Relaxed structures: Pb4SbAsBr2

Biaxial strain was applied to Pb4SbAsBr2 in the (001) plane. Positive strain is tensile. The atoms and the rest of the lattice relaxed, so that the only stress is the imposed one.

Pb4SbAsBr2 (I-4m2), relaxed in MS0 (VASP):
{"group": "I-4m2", "cell": {"a": 6.27, "c": 13.221}, "sites": [["As", "2d", 0, 0.5, 0.75], ["Br", "2a", 0, 0, 0], ["Br", "2c", 0, 0.5, 0.25], ["Pb", "4e", 0, 0, 0.2724], ["Pb", "4f", 0, 0.5, 0.5369], ["Sb", "2b", 0, 0, 0.5]]}

Pb4SbAsBr2 (I-4m2), relaxed in WC (SIESTA):
{"group": "I-4m2", "cell": {"a": 6.281, "c": 12.844}, "sites": [["As", "2d", 0, 0.5, 0.75], ["Br", "2a", 0, 0, 0], ["Br", "2c", 0, 0.5, 0.25], ["Pb", "4e", 0, 0, 0.2632], ["Pb", "4f", 0, 0.5, 0.5281], ["Sb", "2b", 0, 0, 0.5]]}

Pb4SbAsBr2 (I-4m2), +1.5% biaxial strain in the (001) plane, relaxed in r2SCAN (VASP):
{"group": "I-4m2", "cell": {"a": 6.429, "c": 13.024}, "sites": [["As", "2d", 0, 0.5, 0.75], ["Br", "2a", 0, 0, 0], ["Br", "2c", 0, 0.5, 0.25], ["Pb", "4e", 0, 0, 0.2681], ["Pb", "4f", 0, 0.5, 0.5331], ["Sb", "2b", 0, 0, 0.5]]}

Pb4SbAsBr2 (I-4m2), +1.5% biaxial strain in the (001) plane, relaxed in PBEsol (GPAW):
{"group": "I-4m2", "cell": {"a": 6.323, "c": 12.777}, "sites": [["As", "2d", 0, 0.5, 0.75], ["Br", "2a", 0, 0, 0], ["Br", "2c", 0, 0.5, 0.25], ["Pb", "4e", 0, 0, 0.2646], ["Pb", "4f", 0, 0.5, 0.5297], ["Sb", "2b", 0, 0, 0.5]]}

Pb4SbAsBr2 (I-4m2), +1.5% biaxial strain in the (001) plane, relaxed in MS0 (VASP):
{"group": "I-4m2", "cell": {"a": 6.363, "c": 13.087}, "sites": [["As", "2d", 0, 0.5, 0.75], ["Br", "2a", 0, 0, 0], ["Br", "2c", 0, 0.5, 0.25], ["Pb", "4e", 0, 0, 0.2707], ["Pb", "4f", 0, 0.5, 0.5348], ["Sb", "2b", 0, 0, 0.5]]}

Pb4SbAsBr2 (I-4m2), +1.5% biaxial strain in the (001) plane, relaxed in WC (SIESTA):
{"group": "I-4m2", "cell": {"a": 6.375, "c": 12.771}, "sites": [["As", "2d", 0, 0.5, 0.75], ["Br", "2a", 0, 0, 0], ["Br", "2c", 0, 0.5, 0.25], ["Pb", "4e", 0, 0, 0.2624], ["Pb", "4f", 0, 0.5, 0.5268], ["Sb", "2b", 0, 0, 0.5]]}

Pb4SbAsBr2 (I-4m2), +3% biaxial strain in the (001) plane, relaxed in r2SCAN (VASP):
{"group": "I-4m2", "cell": {"a": 6.524, "c": 12.948}, "sites": [["As", "2d", 0, 0.5, 0.75], ["Br", "2a", 0, 0, 0], ["Br", "2c", 0, 0.5, 0.25], ["Pb", "4e", 0, 0, 0.2674], ["Pb", "4f", 0, 0.5, 0.5322], ["Sb", "2b", 0, 0, 0.5]]}

Pb4SbAsBr2 (I-4m2), +3% biaxial strain in the (001) plane, relaxed in PBEsol (GPAW):
{"group": "I-4m2", "cell": {"a": 6.416, "c": 12.713}, "sites": [["As", "2d", 0, 0.5, 0.75], ["Br", "2a", 0, 0, 0], ["Br", "2c", 0, 0.5, 0.25], ["Pb", "4e", 0, 0, 0.264], ["Pb", "4f", 0, 0.5, 0.5287], ["Sb", "2b", 0, 0, 0.5]]}

Pb4SbAsBr2 (I-4m2), +3% biaxial strain in the (001) plane, relaxed in MS0 (VASP):
{"group": "I-4m2", "cell": {"a": 6.457, "c": 12.989}, "sites": [["As", "2d", 0, 0.5, 0.75], ["Br", "2a", 0, 0, 0], ["Br", "2c", 0, 0.5, 0.25], ["Pb", "4e", 0, 0, 0.2695], ["Pb", "4f", 0, 0.5, 0.5335], ["Sb", "2b", 0, 0, 0.5]]}

Pb4SbAsBr2 (I-4m2), +3% biaxial strain in the (001) plane, relaxed in WC (SIESTA):
{"group": "I-4m2", "cell": {"a": 6.47, "c": 12.717}, "sites": [["As", "2d", 0, 0.5, 0.75], ["Br", "2a", 0, 0, 0], ["Br", "2c", 0, 0.5, 0.25], ["Pb", "4e", 0, 0, 0.2619], ["Pb", "4f", 0, 0.5, 0.526], ["Sb", "2b", 0, 0, 0.5]]}

Pb4SbAsBr2 (I-4m2), +4.5% biaxial strain in the (001) plane, relaxed in r2SCAN (VASP):
{"group": "I-4m2", "cell": {"a": 6.619, "c": 12.885}, "sites": [["As", "2d", 0, 0.5, 0.75], ["Br", "2a", 0, 0, 0], ["Br", "2c", 0, 0.5, 0.25], ["Pb", "4e", 0, 0, 0.2669], ["Pb", "4f", 0, 0.5, 0.5316], ["Sb", "2b", 0, 0, 0.5]]}

Pb4SbAsBr2 (I-4m2), +4.5% biaxial strain in the (001) plane, relaxed in PBEsol (GPAW):
{"group": "I-4m2", "cell": {"a": 6.509, "c": 12.659}, "sites": [["As", "2d", 0, 0.5, 0.75], ["Br", "2a", 0, 0, 0], ["Br", "2c", 0, 0.5, 0.25], ["Pb", "4e", 0, 0, 0.2635], ["Pb", "4f", 0, 0.5, 0.528], ["Sb", "2b", 0, 0, 0.5]]}

Pb4SbAsBr2 (I-4m2), +4.5% biaxial strain in the (001) plane, relaxed in MS0 (VASP):
{"group": "I-4m2", "cell": {"a": 6.552, "c": 12.911}, "sites": [["As", "2d", 0, 0.5, 0.75], ["Br", "2a", 0, 0, 0], ["Br", "2c", 0, 0.5, 0.25], ["Pb", "4e", 0, 0, 0.2687], ["Pb", "4f", 0, 0.5, 0.5326], ["Sb", "2b", 0, 0, 0.5]]}

Pb4SbAsBr2 (I-4m2), +4.5% biaxial strain in the (001) plane, relaxed in WC (SIESTA):
{"group": "I-4m2", "cell": {"a": 6.564, "c": 12.672}, "sites": [["As", "2d", 0, 0.5, 0.75], ["Br", "2a", 0, 0, 0], ["Br", "2c", 0, 0.5, 0.25], ["Pb", "4e", 0, 0, 0.2616], ["Pb", "4f", 0, 0.5, 0.5256], ["Sb", "2b", 0, 0, 0.5]]}

Pb4SbAsBr2 (I-4m2), +4.5% biaxial strain in the (001) plane, other dimensions held, relaxed in r2SCAN (VASP):
{"group": "I-4m2", "cell": {"a": 6.619, "c": 13.121}, "sites": [["As", "2d", 0, 0.5, 0.75], ["Br", "2a", 0, 0, 0], ["Br", "2c", 0, 0.5, 0.25], ["Pb", "4e", 0, 0, 0.2696], ["Pb", "4f", 0, 0.5, 0.5345], ["Sb", "2b", 0, 0, 0.5]]}

Pb4SbAsBr2 (I-4m2), +4.5% biaxial strain in the (001) plane, other dimensions held, relaxed in PBEsol (GPAW):
{"group": "I-4m2", "cell": {"a": 6.509, "c": 12.862}, "sites": [["As", "2d", 0, 0.5, 0.75], ["Br", "2a", 0, 0, 0], ["Br", "2c", 0, 0.5, 0.25], ["Pb", "4e", 0, 0, 0.266], ["Pb", "4f", 0, 0.5, 0.5308], ["Sb", "2b", 0, 0, 0.5]]}

Pb4SbAsBr2 (I-4m2), +4.5% biaxial strain in the (001) plane, other dimensions held, relaxed in MS0 (VASP):
{"group": "I-4m2", "cell": {"a": 6.552, "c": 13.222}, "sites": [["As", "2d", 0, 0.5, 0.75], ["Br", "2a", 0, 0, 0], ["Br", "2c", 0, 0.5, 0.25], ["Pb", "4e", 0, 0, 0.2724], ["Pb", "4f", 0, 0.5, 0.5364], ["Sb", "2b", 0, 0, 0.5]]}

Pb4SbAsBr2 (I-4m2), +4.5% biaxial strain in the (001) plane, other dimensions held, relaxed in WC (SIESTA):
{"group": "I-4m2", "cell": {"a": 6.564, "c": 12.842}, "sites": [["As", "2d", 0, 0.5, 0.75], ["Br", "2a", 0, 0, 0], ["Br", "2c", 0, 0.5, 0.25], ["Pb", "4e", 0, 0, 0.2634], ["Pb", "4f", 0, 0.5, 0.5278], ["Sb", "2b", 0, 0, 0.5]]}
